Ti2NbTa2C5 (Cm)

The starting structure is that of TaC (Fm-3m), with 2/5 of the Ta replaced by Ti and 1/5 of the Ta replaced by Nb in one ordered arrangement.

VASP relaxed the cell in PBE, with PBE PAW potentials (C, Ti_sv, Nb_sv, Ta_pv), a 520 eV cutoff, Gaussian smearing of 0.1 eV. A copy was also relaxed with the machine-learned potential PET-MAD-S 1.6.

Computing times, on virtual CPUs of a shared Intel Xeon (Granite Rapids) server
Method | k-points | One run
PBE (VASP) | 11×11×5 | not given
r2SCAN+SOC (our DFT code) | 11×11×5 | 8.4 min on 4 CPUs
PET-MAD-S 1.6 | n/a | under 1 s on 1 CPU
One run is the wall time to compute the 10-atom cell from scratch, at fixed geometry with those k-points, plus any analysis of its bands, orbitals and charges, which differs between methods.

The density of states is a broadened average over interpolated bands, and can be 20% or more from the value at the Fermi level itself. The formation energy's elemental references include diamond-cubic C.

Formation energy (eV/atom): PBE gives −0.788, PET-MAD-S 1.6 gives −0.896
Volume per atom (Å³): PBE gives 10.84, PET-MAD-S 1.6 gives 10.77
Bulk modulus (GPa): PET-MAD-S 1.6 gives 241
Density of states within 0.4 eV of E_F (states/eV per atom): PBE gives 0.32

It has no band gap in PBE.

At 0 K, PET-MAD-S 1.6 finds no imaginary vibration in a supercell of 80 atoms.

The crystal is monoclinic (Cm). Its primitive cell in POSCAR format:
Ti2NbTa2C5
1.0
5.1901 -1.5661 -0.0032
5.1901 1.5661 -0.0032
-3.7788 0 6.6727
C Ti Nb Ta
5 2 1 2
Direct
0.8026 0.8026 0.7016
0.2008 0.2008 0.2993
0.5979 0.5979 0.8994
0.998 0.998 0.5023
0.4007 0.4007 0.0976
0.9989 0.9989 0.9964
0.4008 0.4008 0.6037
0.601 0.601 0.3982
0.7999 0.7999 0.2024
0.1995 0.1995 0.799